Relaxed structures: WGeSi

A uniaxial stress strained WGeSi along [001]. Positive strain is tensile. Indices refer to the conventional cell of the ordered crystal (Cm). On the tetragonal axes of the simpler crystal in which Si and Ge aren't told apart, [001] is of the type <301>. The atoms and the rest of the lattice relaxed, so that the only stress is the imposed one.

WGeSi (Cm), relaxed in PBEsol (VASP):
{"group": "Cm", "cell": {"a": 8.632, "b": 3.257, "c": 12.636, "beta": 107.12}, "sites": [["Ge", "2a", 0.2537, 0, 0.9202], ["Ge", "2a", 0.4971, 0, 0.834], ["Ge", "2a", 0.4984, 0.5, 0.6628], ["Ge", "2a", 0.5, 0.5, 0.3322], ["Si", "2a", 0.0013, 0.5, 0.1645], ["Si", "2a", 0.2448, 0, 0.5807], ["Si", "2a", 0.2506, 0.5, 0.089], ["Si", "2a", 0.2541, 0.5, 0.4169], ["W", "2a", 0.003, 0, 0.0058], ["W", "2a", 0.2489, 0.5, 0.7469], ["W", "2a", 0.2489, 0, 0.249], ["W", "2a", 0.4994, 0, 0.498]]}

WGeSi (Cm), -1.6% uniaxial strain along [001], relaxed in PBEsol (VASP):
{"group": "Cm", "cell": {"a": 8.642, "b": 3.27, "c": 12.434, "beta": 106.94}, "sites": [["Ge", "2a", 0.2535, 0, 0.9201], ["Ge", "2a", 0.4971, 0, 0.8339], ["Ge", "2a", 0.4986, 0.5, 0.6631], ["Ge", "2a", 0.4999, 0.5, 0.332], ["Si", "2a", 0.0012, 0.5, 0.1647], ["Si", "2a", 0.245, 0, 0.5807], ["Si", "2a", 0.2505, 0.5, 0.0886], ["Si", "2a", 0.254, 0.5, 0.4171], ["W", "2a", 0.0025, 0, 0.0055], ["W", "2a", 0.249, 0.5, 0.7471], ["W", "2a", 0.2491, 0, 0.2491], ["W", "2a", 0.4994, 0, 0.498]]}

WGeSi (Cm), -0.8% uniaxial strain along [001], relaxed in PBEsol (VASP):
{"group": "Cm", "cell": {"a": 8.637, "b": 3.263, "c": 12.535, "beta": 107.03}, "sites": [["Ge", "2a", 0.2536, 0, 0.9201], ["Ge", "2a", 0.4971, 0, 0.834], ["Ge", "2a", 0.4985, 0.5, 0.663], ["Ge", "2a", 0.5, 0.5, 0.3321], ["Si", "2a", 0.0013, 0.5, 0.1646], ["Si", "2a", 0.2449, 0, 0.5807], ["Si", "2a", 0.2505, 0.5, 0.0888], ["Si", "2a", 0.2541, 0.5, 0.417], ["W", "2a", 0.0028, 0, 0.0056], ["W", "2a", 0.249, 0.5, 0.747], ["W", "2a", 0.249, 0, 0.249], ["W", "2a", 0.4994, 0, 0.498]]}

WGeSi (Cm), +0.8% uniaxial strain along [001], relaxed in PBEsol (VASP):
{"group": "Cm", "cell": {"a": 8.629, "b": 3.25, "c": 12.737, "beta": 107.21}, "sites": [["Ge", "2a", 0.2539, 0, 0.9202], ["Ge", "2a", 0.497, 0, 0.8341], ["Ge", "2a", 0.4983, 0.5, 0.6626], ["Ge", "2a", 0.5, 0.5, 0.3323], ["Si", "2a", 0.0013, 0.5, 0.1644], ["Si", "2a", 0.2446, 0, 0.5807], ["Si", "2a", 0.2506, 0.5, 0.0891], ["Si", "2a", 0.2542, 0.5, 0.4168], ["W", "2a", 0.0032, 0, 0.006], ["W", "2a", 0.2488, 0.5, 0.7468], ["W", "2a", 0.2488, 0, 0.2489], ["W", "2a", 0.4993, 0, 0.4979]]}

WGeSi (Cm), +1.6% uniaxial strain along [001], relaxed in PBEsol (VASP):
{"group": "Cm", "cell": {"a": 8.626, "b": 3.243, "c": 12.838, "beta": 107.29}, "sites": [["Ge", "2a", 0, 0, 0.3324], ["Ge", "2a", 0.254, 0, 0.9202], ["Ge", "2a", 0.497, 0, 0.8342], ["Ge", "2a", 0.4981, 0.5, 0.6625], ["Si", "2a", 0.0013, 0.5, 0.1644], ["Si", "2a", 0.2445, 0, 0.5807], ["Si", "2a", 0.2507, 0.5, 0.0893], ["Si", "2a", 0.2542, 0.5, 0.4168], ["W", "2a", 0.0034, 0, 0.0062], ["W", "2a", 0.2487, 0, 0.2489], ["W", "2a", 0.2487, 0.5, 0.7466], ["W", "2a", 0.4993, 0, 0.4979]]}

WGeSi (Cm), +1.6% uniaxial strain along [001], other dimensions held, relaxed in PBEsol (VASP):
{"group": "Cm", "cell": {"a": 8.644, "b": 3.257, "c": 12.838, "beta": 107.38}, "sites": [["Ge", "2a", 0.254, 0, 0.9202], ["Ge", "2a", 0.4969, 0, 0.8341], ["Ge", "2a", 0.4983, 0.5, 0.6625], ["Ge", "2a", 0.5, 0.5, 0.3324], ["Si", "2a", 0.0014, 0.5, 0.1643], ["Si", "2a", 0.2444, 0, 0.5807], ["Si", "2a", 0.2505, 0.5, 0.0894], ["Si", "2a", 0.2544, 0.5, 0.4168], ["W", "2a", 0.0033, 0, 0.0062], ["W", "2a", 0.2487, 0, 0.2489], ["W", "2a", 0.2488, 0.5, 0.7466], ["W", "2a", 0.4993, 0, 0.4979]]}
